LaAu2GaSn (P4/nmm)

The starting structure is a calculated one from the Open Quantum Materials Database.

Method
We optimised the atoms and lattice with plane-wave r2SCAN in our DFT code, keeping the symmetry. We then ran the hybrid HISS+SOC (our DFT code) on the result. For comparison we relaxed it with PBEsol (our DFT code) and the machine-learned potential MACE-MPA-0.

Computing times, on virtual CPUs of a shared AMD EPYC server
Method | k-points | One run
r2SCAN (our DFT code) | 7×7×3 | 50 s on 1 CPU
r2SCAN (VASP) | 7×7×3 | not given
PBEsol (our DFT code) | 7×7×3 | 37 s on 1 CPU
MS1 (VASP) | 7×7×3 | not given
r2SCAN+SOC (our DFT code) | 7×7×3 | 64 s on 2 CPUs
HSE06 (our DFT code) | 7×7×3 | 40 s on 8 CPUs
HISS+SOC (our DFT code) | 7×7×3 | 3.6 min on 16 CPUs
MACE-MPA-0 | n/a | under 1 s on 1 CPU
One run is the wall time to compute the 10-atom cell from scratch, at fixed geometry with those k-points, plus any analysis of its bands, orbitals and charges, which differs between methods.

HISS+SOC tends to make a metal's bands too wide and its moments too large, so a GGA is often nearer to measurement. HISS is a doubly range-separated hybrid on PBE, with exact exchange only at middle range. The density of states is a broadened average over interpolated bands, and can be 20% or more from the value at the Fermi level itself.

Structure
The crystal is tetragonal (P4/nmm). Its primitive cell in POSCAR format:
LaAu2GaSn
1.0
4.5779 0 0
0 4.5779 0
0 0 10.7581
Ga Sn La Au
2 2 2 4
Direct
0 0 0.5
0.5 0.5 0.5
0.5 0 0.8584
0 0.5 0.1416
0.5 0 0.2579
0 0.5 0.7421
0 0 0
0.5 0.5 0
0.5 0 0.6113
0 0.5 0.3887

Stability
At 0 K, PBEsol finds a vibration that is very soft or unstable.

Properties
Property | Method and value
Formation energy (eV/atom) | r2SCAN gives −0.727, PBEsol gives −0.700, MACE-MPA-0 gives −0.675
Volume per atom (Å³) | r2SCAN gives 22.55, PBEsol gives 21.97, MACE-MPA-0 gives 23.16
Density of states at E_F (states/eV per atom) | r2SCAN gives 0.36, PBEsol gives 0.37, HISS+SOC gives 0.28
Highest phonon at Γ (cm⁻¹) | PBEsol gives 204, MACE-MPA-0 gives 188

It has no band gap in r2SCAN. It has none in HSE06 or HISS+SOC either.